Relaxed structures: TaW

The crystal structure of TaW was changed from Imma to CsCl type or Cmmm. The composition was held, and the atoms and the lattice relaxed within each structure's symmetry.

TaW (Imma), relaxed in r2SCAN (GPAW):
{"group": "Imma", "cell": {"a": 3.227, "b": 4.539, "c": 9.246}, "sites": [["Ta", "4e", 0, 0.25, 0.62], ["W", "4e", 0, 0.25, 0.1306]]}

TaW (Pm-3m), relaxed in PBE (VASP):
{"group": "Pm-3m", "cell": {"a": 3.243}, "sites": [["Ta", "1a", 0, 0, 0], ["W", "1b", 0.5, 0.5, 0.5]]}
